Relaxed structures: K3Cu3As2

In K3Cu3As2, a fraction x of the K atoms was replaced by Cs. Every composition used one cell of 8 atoms with 3 of these sites, and the atoms and the lattice relaxed.

K3Cu3As2 (R-3m), relaxed in PBEsol+D3 (GPAW):
{"group": "R-3m", "cell": {"a": 5.59, "c": 20.321}, "sites": [["As", "6c", 0, 0, 0.2496], ["Cu", "9d", 0, 0.5, 0.5], ["K", "3a", 0, 0, 0], ["K", "6c", 0, 0, 0.4099]]}

K3Cu3As2 (R-3m), relaxed in TM (VASP):
{"group": "R-3m", "cell": {"a": 5.609, "c": 20.472}, "sites": [["As", "6c", 0, 0, 0.2496], ["Cu", "9d", 0, 0.5, 0.5], ["K", "3a", 0, 0, 0], ["K", "6c", 0, 0, 0.4117]]}

K3Cu3As2 (R-3m), relaxed in r2SCAN+rVV10 (our DFT code):
{"group": "R-3m", "cell": {"a": 5.681, "c": 20.43}, "sites": [["As", "6c", 0, 0, 0.248], ["Cu", "9d", 0, 0.5, 0.5], ["K", "3a", 0, 0, 0], ["K", "6c", 0, 0, 0.4104]]}

K3Cu3As2 (R-3m), relaxed in HSE06 (VASP):
{"group": "R-3m", "cell": {"a": 5.829, "c": 20.598}, "sites": [["As", "6c", 0, 0, 0.2465], ["Cu", "9d", 0, 0.5, 0.5], ["K", "3a", 0, 0, 0], ["K", "6c", 0, 0, 0.4092]]}

CsK2Cu3As2 (R-3m), relaxed in PBEsol (our DFT code):
{"group": "R-3m", "cell": {"a": 5.77, "c": 20.812}, "sites": [["As", "6c", 0, 0, 0.2449], ["Cs", "3a", 0, 0, 0], ["Cu", "9d", 0, 0.5, 0.5], ["K", "6c", 0, 0, 0.4122]]}

CsK2Cu3As2 (R-3m), relaxed in PBEsol+D3 (GPAW):
{"group": "R-3m", "cell": {"a": 5.702, "c": 20.724}, "sites": [["As", "6c", 0, 0, 0.2462], ["Cs", "3a", 0, 0, 0], ["Cu", "9d", 0, 0.5, 0.5], ["K", "6c", 0, 0, 0.4108]]}

CsK2Cu3As2 (R-3m), relaxed in TM (VASP):
{"group": "R-3m", "cell": {"a": 5.718, "c": 20.889}, "sites": [["As", "6c", 0, 0, 0.2462], ["Cs", "3a", 0, 0, 0], ["Cu", "9d", 0, 0.5, 0.5], ["K", "6c", 0, 0, 0.4128]]}

CsK2Cu3As2 (R-3m), relaxed in r2SCAN+rVV10 (our DFT code):
{"group": "R-3m", "cell": {"a": 5.792, "c": 20.854}, "sites": [["As", "6c", 0, 0, 0.2446], ["Cs", "3a", 0, 0, 0], ["Cu", "9d", 0, 0.5, 0.5], ["K", "6c", 0, 0, 0.4115]]}

CsK2Cu3As2 (R-3m), relaxed in HSE06 (VASP):
{"group": "R-3m", "cell": {"a": 5.948, "c": 20.954}, "sites": [["As", "6c", 0, 0, 0.2434], ["Cs", "3a", 0, 0, 0], ["Cu", "9d", 0, 0.5, 0.5], ["K", "6c", 0, 0, 0.4106]]}

CsK2Cu3As2 (R-3m), relaxed in LDA (CP2K):
{"group": "R-3m", "cell": {"a": 5.667, "c": 20.483}, "sites": [["As", "6c", 0, 0, 0.2473], ["Cs", "3a", 0, 0, 0], ["Cu", "9d", 0, 0.5, 0.5], ["K", "6c", 0, 0, 0.4122]]}

Cs2KCu3As2 (R-3m), unstable to distortion according to a learned potential, relaxed in PBEsol (our DFT code):
{"group": "R-3m", "cell": {"a": 6.138, "c": 20.668}, "sites": [["As", "6c", 0, 0, 0.2392], ["Cs", "6c", 0, 0, 0.4103], ["Cu", "9d", 0, 0.5, 0.5], ["K", "3a", 0, 0, 0]]}

Cs2KCu3As2 (R-3m), unstable to distortion according to a learned potential, relaxed in TM (VASP):
{"group": "R-3m", "cell": {"a": 6.061, "c": 20.868}, "sites": [["As", "6c", 0, 0, 0.2409], ["Cs", "6c", 0, 0, 0.4108], ["Cu", "9d", 0, 0.5, 0.5], ["K", "3a", 0, 0, 0]]}

Cs2KCu3As2 (R-3m), unstable to distortion according to a learned potential, relaxed in HSE06 (VASP):
{"group": "R-3m", "cell": {"a": 6.337, "c": 20.863}, "sites": [["As", "6c", 0, 0, 0.2371], ["Cs", "6c", 0, 0, 0.4089], ["Cu", "9d", 0, 0.5, 0.5], ["K", "3a", 0, 0, 0]]}

Cs3Cu3As2 (R-3m), relaxed in PBEsol (our DFT code):
{"group": "R-3m", "cell": {"a": 6.185, "c": 20.916}, "sites": [["As", "6c", 0, 0, 0.2376], ["Cs", "3a", 0, 0, 0], ["Cs", "6c", 0, 0, 0.4106], ["Cu", "9d", 0, 0.5, 0.5]]}

Cs3Cu3As2 (R-3m), relaxed in PBEsol+D3 (GPAW):
{"group": "R-3m", "cell": {"a": 6.137, "c": 20.761}, "sites": [["As", "6c", 0, 0, 0.2387], ["Cs", "3a", 0, 0, 0], ["Cs", "6c", 0, 0, 0.4103], ["Cu", "9d", 0, 0.5, 0.5]]}

Cs3Cu3As2 (R-3m), relaxed in TM (VASP):
{"group": "R-3m", "cell": {"a": 6.129, "c": 21.097}, "sites": [["As", "6c", 0, 0, 0.2389], ["Cs", "3a", 0, 0, 0], ["Cs", "6c", 0, 0, 0.4113], ["Cu", "9d", 0, 0.5, 0.5]]}

Cs3Cu3As2 (R-3m), relaxed in r2SCAN+rVV10 (our DFT code):
{"group": "R-3m", "cell": {"a": 6.236, "c": 20.969}, "sites": [["As", "6c", 0, 0, 0.2367], ["Cs", "3a", 0, 0, 0], ["Cs", "6c", 0, 0, 0.4102], ["Cu", "9d", 0, 0.5, 0.5]]}

Cs3Cu3As2 (R-3m), relaxed in HSE06 (VASP):
{"group": "R-3m", "cell": {"a": 6.397, "c": 21.087}, "sites": [["As", "6c", 0, 0, 0.2353], ["Cs", "3a", 0, 0, 0], ["Cs", "6c", 0, 0, 0.4094], ["Cu", "9d", 0, 0.5, 0.5]]}

Cs3Cu3As2 (R-3m), relaxed in LDA (CP2K):
{"group": "R-3m", "cell": {"a": 6.087, "c": 20.715}, "sites": [["As", "6c", 0, 0, 0.2396], ["Cs", "3a", 0, 0, 0], ["Cs", "6c", 0, 0, 0.4109], ["Cu", "9d", 0, 0.5, 0.5]]}
